Relaxed structures: Mg4Ag5Sn

Films of Mg4Ag5Sn with (110) faces were cut to different thicknesses. Each has the bulk's composition, and bare surfaces. The in-plane lattice was held at the bulk's, and all atoms relaxed.

Mg4Ag5Sn (P4/mmm), relaxed in r2SCAN:
{"group": "P4/mmm", "cell": {"a": 3.43, "c": 15.946}, "sites": [["Ag", "1c", 0.5, 0.5, 0], ["Ag", "2h", 0.5, 0.5, 0.1973], ["Ag", "2h", 0.5, 0.5, 0.3881], ["Mg", "2g", 0, 0, 0.0977], ["Mg", "2g", 0, 0, 0.2933], ["Sn", "1b", 0, 0, 0.5]]}

Mg4Ag5Sn (P4/mmm), relaxed in PBEsol:
{"group": "P4/mmm", "cell": {"a": 3.41, "c": 15.789}, "sites": [["Ag", "1c", 0.5, 0.5, 0], ["Ag", "2h", 0.5, 0.5, 0.1973], ["Ag", "2h", 0.5, 0.5, 0.389], ["Mg", "2g", 0, 0, 0.0979], ["Mg", "2g", 0, 0, 0.2937], ["Sn", "1b", 0, 0, 0.5]]}

Mg4Ag5Sn (P4/mmm), relaxed in r2SCAN+D3(BJ)-ATM:
{"group": "P4/mmm", "cell": {"a": 3.395, "c": 16.01}, "sites": [["Ag", "1c", 0.5, 0.5, 0], ["Ag", "2h", 0.5, 0.5, 0.1973], ["Ag", "2h", 0.5, 0.5, 0.3874], ["Mg", "2g", 0, 0, 0.0976], ["Mg", "2g", 0, 0, 0.2928], ["Sn", "1b", 0, 0, 0.5]]}

The (110) surface of Mg4Ag5Sn (P4/mmm), 4.8 Å film, relaxed in r2SCAN:
20
Lattice="15.9204 0 0 0 4.8544 0 0 0 15.3938" pbc="T T F"
Sn 7.96 2.427 6.149
Mg 4.962 2.427 6.432
Mg 10.959 2.427 6.432
Ag 6.464 0 6.48
Ag 9.457 0 6.48
Mg 1.707 2.427 6.544
Mg 14.214 2.427 6.544
Ag 0 0 6.689
Ag 3.418 0 6.659
Ag 12.503 0 6.659
Ag 0 2.427 8.705
Ag 3.418 2.427 8.735
Ag 12.503 2.427 8.735
Mg 1.707 0 8.85
Mg 14.214 0 8.85
Ag 6.464 2.427 8.913
Ag 9.457 2.427 8.913
Mg 4.962 0 8.962
Mg 10.959 0 8.962
Sn 7.96 0 9.245

The (110) surface of Mg4Ag5Sn (P4/mmm), 4.8 Å film, relaxed in PBEsol:
20
Lattice="15.787 0 0 0 4.8225 0 0 0 15.3938" pbc="T T F"
Sn 7.893 2.411 6.187
Mg 4.907 2.411 6.413
Mg 10.88 2.411 6.413
Ag 6.404 0 6.514
Ag 9.383 0 6.514
Mg 1.685 2.411 6.522
Mg 14.102 2.411 6.522
Ag 0 0 6.711
Ag 3.379 0 6.684
Ag 12.408 0 6.684
Ag 0 2.411 8.683
Ag 3.379 2.411 8.71
Ag 12.408 2.411 8.71
Mg 1.685 0 8.872
Mg 14.102 0 8.872
Ag 6.404 2.411 8.879
Ag 9.383 2.411 8.879
Mg 4.907 0 8.981
Mg 10.88 0 8.981
Sn 7.893 0 9.207

The (110) surface of Mg4Ag5Sn (P4/mmm), 4.8 Å film, relaxed in r2SCAN+D3(BJ)-ATM:
20
Lattice="15.8578 0 0 0 4.8252 0 0 0 15.3938" pbc="T T F"
Sn 7.929 2.413 6.144
Mg 4.931 2.413 6.423
Mg 10.927 2.413 6.423
Ag 6.432 0 6.502
Ag 9.425 0 6.502
Mg 1.69 2.413 6.533
Mg 14.168 2.413 6.533
Ag 0 0 6.687
Ag 3.39 0 6.669
Ag 12.468 0 6.669
Ag 0 2.413 8.707
Ag 3.39 2.413 8.725
Ag 12.468 2.413 8.725
Mg 1.69 0 8.861
Mg 14.168 0 8.861
Ag 6.432 2.413 8.891
Ag 9.425 2.413 8.891
Mg 4.931 0 8.971
Mg 10.927 0 8.971
Sn 7.929 0 9.25

The (110) surface of Mg4Ag5Sn (P4/mmm), 7.2 Å film, relaxed in r2SCAN:
30
Lattice="15.9204 0 0 0 4.8544 0 0 0 17.7875" pbc="T T F"
Sn 7.96 2.427 6.036
Ag 6.356 0 6.347
Ag 9.565 0 6.347
Mg 4.892 2.427 6.468
Mg 11.029 2.427 6.468
Ag 3.292 0 6.628
Ag 12.629 0 6.628
Mg 1.631 2.427 6.571
Mg 14.289 2.427 6.571
Ag 0 0 6.651
Mg 1.654 0 8.894
Mg 4.919 0 8.894
Sn 7.96 0 8.894
Mg 11.002 0 8.894
Mg 14.266 0 8.894
Ag 0 2.427 8.894
Ag 3.351 2.427 8.894
Ag 6.474 2.427 8.894
Ag 9.447 2.427 8.894
Ag 12.569 2.427 8.894
Ag 0 0 11.136
Ag 3.292 0 11.16
Ag 12.629 0 11.16
Mg 1.631 2.427 11.216
Mg 14.289 2.427 11.216
Mg 4.892 2.427 11.32
Mg 11.029 2.427 11.32
Ag 6.356 0 11.441
Ag 9.565 0 11.441
Sn 7.96 2.427 11.752

The (110) surface of Mg4Ag5Sn (P4/mmm), 7.2 Å film, relaxed in PBEsol:
30
Lattice="15.787 0 0 0 4.8225 0 0 0 17.7875" pbc="T T F"
Sn 7.893 2.411 6.118
Ag 6.296 0 6.39
Ag 9.491 0 6.39
Mg 4.824 2.411 6.472
Mg 10.963 2.411 6.472
Ag 3.246 0 6.634
Ag 12.541 0 6.634
Mg 1.606 2.411 6.558
Mg 14.181 2.411 6.558
Ag 0 0 6.655
Mg 1.628 0 8.894
Mg 4.855 0 8.894
Sn 7.893 0 8.894
Mg 10.932 0 8.894
Mg 14.159 0 8.894
Ag 0 2.411 8.894
Ag 3.296 2.411 8.894
Ag 6.404 2.411 8.894
Ag 9.383 2.411 8.894
Ag 12.491 2.411 8.894
Ag 0 0 11.133
Ag 3.246 0 11.153
Ag 12.541 0 11.153
Mg 1.606 2.411 11.229
Mg 14.181 2.411 11.229
Mg 4.824 2.411 11.316
Mg 10.963 2.411 11.316
Ag 6.296 0 11.397
Ag 9.491 0 11.397
Sn 7.893 2.411 11.67

The (110) surface of Mg4Ag5Sn (P4/mmm), 7.2 Å film, relaxed in r2SCAN+D3(BJ)-ATM:
30
Lattice="15.8578 0 0 0 4.8252 0 0 0 17.7875" pbc="T T F"
Sn 7.929 2.413 6.051
Ag 6.321 0 6.37
Ag 9.536 0 6.37
Mg 4.859 2.413 6.476
Mg 10.999 2.413 6.476
Ag 3.265 0 6.635
Ag 12.593 0 6.635
Mg 1.619 2.413 6.568
Mg 14.238 2.413 6.568
Ag 0 0 6.653
Mg 1.64 0 8.894
Mg 4.887 0 8.894
Sn 7.929 0 8.894
Mg 10.971 0 8.894
Mg 14.218 0 8.894
Ag 0 2.413 8.894
Ag 3.324 2.413 8.894
Ag 6.438 2.413 8.894
Ag 9.419 2.413 8.894
Ag 12.534 2.413 8.894
Ag 0 0 11.134
Ag 3.265 0 11.152
Ag 12.593 0 11.152
Mg 1.619 2.413 11.219
Mg 14.238 2.413 11.219
Mg 4.859 2.413 11.311
Mg 10.999 2.413 11.311
Ag 6.321 0 11.417
Ag 9.536 0 11.417
Sn 7.929 2.413 11.736

The (110) surface of Mg4Ag5Sn (P4/mmm), 9.6 Å film, relaxed in r2SCAN:
40
Lattice="15.9204 0 0 0 4.8544 0 0 0 20.1813" pbc="T T F"
Ag 6.183 0 6.313
Ag 9.737 0 6.313
Sn 7.96 2.427 6.268
Mg 4.76 2.427 6.449
Mg 11.161 2.427 6.449
Ag 3.199 0 6.584
Ag 12.722 0 6.584
Mg 1.597 2.427 6.606
Mg 14.324 2.427 6.606
Ag 0 0 6.673
Sn 7.96 0 8.655
Mg 4.81 0 8.849
Mg 11.11 0 8.849
Mg 1.633 0 8.923
Mg 14.287 0 8.923
Ag 3.295 2.427 8.924
Ag 6.34 2.427 8.916
Ag 9.58 2.427 8.916
Ag 12.626 2.427 8.924
Ag 0 2.427 8.967
Ag 0 0 11.214
Ag 3.295 0 11.258
Ag 6.34 0 11.265
Ag 9.58 0 11.265
Ag 12.626 0 11.258
Mg 1.633 2.427 11.258
Mg 4.81 2.427 11.332
Mg 11.11 2.427 11.332
Mg 14.287 2.427 11.258
Sn 7.96 2.427 11.527
Ag 0 2.427 13.508
Mg 1.597 0 13.576
Mg 14.324 0 13.576
Ag 3.199 2.427 13.598
Ag 12.722 2.427 13.598
Mg 4.76 0 13.732
Mg 11.161 0 13.732
Sn 7.96 0 13.913
Ag 6.183 2.427 13.869
Ag 9.737 2.427 13.869

The (110) surface of Mg4Ag5Sn (P4/mmm), 9.6 Å film, relaxed in PBEsol:
40
Lattice="15.787 0 0 0 4.8225 0 0 0 20.1813" pbc="T T F"
Sn 7.893 2.411 6.298
Ag 6.159 0 6.43
Ag 9.628 0 6.43
Mg 4.706 2.411 6.407
Mg 11.081 2.411 6.407
Mg 1.572 2.411 6.545
Mg 14.215 2.411 6.545
Ag 3.171 0 6.628
Ag 12.616 0 6.628
Ag 0 0 6.689
Sn 7.893 0 8.772
Ag 6.258 2.411 8.845
Ag 9.529 2.411 8.845
Mg 4.741 0 8.914
Mg 11.046 0 8.914
Ag 0 2.411 8.915
Ag 3.228 2.411 8.857
Ag 12.559 2.411 8.857
Mg 1.604 0 8.953
Mg 14.183 0 8.953
Mg 1.604 2.411 11.228
Mg 14.183 2.411 11.228
Ag 0 0 11.266
Ag 3.228 0 11.324
Ag 6.258 0 11.336
Ag 9.529 0 11.336
Ag 12.559 0 11.324
Mg 4.741 2.411 11.268
Mg 11.046 2.411 11.268
Sn 7.893 2.411 11.409
Ag 0 2.411 13.492
Mg 1.572 0 13.636
Mg 14.215 0 13.636
Ag 3.171 2.411 13.553
Ag 12.616 2.411 13.553
Mg 4.706 0 13.775
Mg 11.081 0 13.775
Ag 6.159 2.411 13.751
Ag 9.628 2.411 13.751
Sn 7.893 0 13.883

The (110) surface of Mg4Ag5Sn (P4/mmm), 9.6 Å film, relaxed in r2SCAN+D3(BJ)-ATM:
40
Lattice="15.8578 0 0 0 4.8252 0 0 0 20.1813" pbc="T T F"
Sn 7.929 2.413 6.271
Ag 6.164 0 6.351
Ag 9.693 0 6.351
Mg 4.733 2.413 6.447
Mg 11.125 2.413 6.447
Ag 3.18 0 6.602
Ag 12.678 0 6.602
Mg 1.585 2.413 6.592
Mg 14.272 2.413 6.592
Ag 0 0 6.679
Sn 7.929 0 8.69
Mg 1.618 0 8.932
Mg 4.778 0 8.868
Mg 11.08 0 8.868
Mg 14.239 0 8.932
Ag 3.264 2.413 8.916
Ag 6.302 2.413 8.904
Ag 9.555 2.413 8.904
Ag 12.594 2.413 8.916
Ag 0 2.413 8.958
Ag 0 0 11.223
Mg 1.618 2.413 11.249
Mg 14.239 2.413 11.249
Ag 3.264 0 11.265
Ag 6.302 0 11.278
Ag 9.555 0 11.278
Ag 12.594 0 11.265
Mg 4.778 2.413 11.314
Mg 11.08 2.413 11.314
Sn 7.929 2.413 11.491
Ag 0 2.413 13.502
Mg 1.585 0 13.589
Mg 14.272 0 13.589
Ag 3.18 2.413 13.58
Ag 12.678 2.413 13.58
Mg 4.733 0 13.734
Mg 11.125 0 13.734
Ag 6.164 2.413 13.83
Ag 9.693 2.413 13.83
Sn 7.929 0 13.91
